Crystal record: MgLaAuP2 (P3m1)

The starting structure is a calculated one, made by putting other elements into a structure from the Materials Project or the Crystallography Open Database and relaxing it with the learned potential PET-OMat.

Method
The geometry is from r2SCAN (VASP, 500 eV cutoff) under symmetry constraints. Single-point runs followed with the hybrid HSE06 (Quantum ESPRESSO).

Computing times, on virtual CPUs of a shared Intel Xeon server
Method | k-points | One run
r2SCAN (VASP) | 7×7×4 | not given
MVS (VASP) | 7×7×4 | not given
mBJ (VASP) | 7×7×4 | not given
HSE06 (Quantum ESPRESSO) | 4×4×2 | 3.6 min on 8 CPUs
PBE0 (Quantum ESPRESSO) | 4×4×2 | 3.1 min on 8 CPUs
One run is the wall time to compute the 5-atom cell from scratch, at fixed geometry with those k-points, plus any analysis of its bands, orbitals and charges, which differs between methods.

The formation energy's elemental references include orthorhombic P. The thermal expansion is from quasi-harmonic theory to first order, for the perfect crystal. Against 74 measured crystals, r2SCAN's mean coefficient was typically 10% off, and one time in ten 30% or more. PBEsol's was no worse, at 9% and 21%. The phonons were computed in supercells, with k-meshes of their own. The learned potential's expansion is only a rough guide: typically 10% off PBEsol's, and at times a third or more.

Structure
The crystal is trigonal (P3m1). Its primitive cell in extended XYZ format, in Å:
5
Lattice="4.2383 0 0 -2.1192 3.6705 0 0 0 6.9758" pbc="T T T"
Mg 0 2.447 2.795
P 0 2.447 5.342
P 2.119 1.223 1.868
La 0 0 0.002
Au 2.119 1.223 4.633

Properties
Property | Method and value
Band gap (eV) | r2SCAN gives 0.61, HSE06 gives 0.85
Formation energy (eV/atom) | r2SCAN gives −1.074
Volume per atom (Å³) | r2SCAN gives 21.70
Mean linear thermal expansion coefficient at 300 K (10⁻⁶/K) | r2SCAN gives 14.3

In r2SCAN the gap is indirect; the valence edge is mainly P p and Au d. PBE0 typically makes a semiconductor's gap 0.5 eV too wide. The hybrid PBE0 in the program Quantum ESPRESSO disagrees on the band gap, giving 1.47 eV. Local-orbital PBEsol+D3 in the program PySCF disagrees on the band gap, giving 0.29 eV.

Stability
At 0 K, r2SCAN finds no imaginary vibration at the zone centre.